Relaxed structures: SnSi2O6

In SnSi2O6, every Sn atom was replaced by Ti, Ge or Zr. Each began in the structure of SnSi2O6, and the atoms and the lattice relaxed within its symmetry.

TiSi2O6 (C2), held on the lattice of SnSi2O6, relaxed in PBEsol (Quantum ESPRESSO):
{"group": "C2", "cell": {"a": 9.188, "b": 4.854, "c": 5.676, "beta": 90.77}, "sites": [["O", "4c", 0.085, 0.3298, 0.7776], ["O", "4c", 0.135, 0.752, 0.142], ["O", "4c", 0.2218, 0.9163, 0.5686], ["Si", "4c", 0.2361, 0.2322, 0.6595], ["Ti", "2a", 0, 0.5394, 0]]}
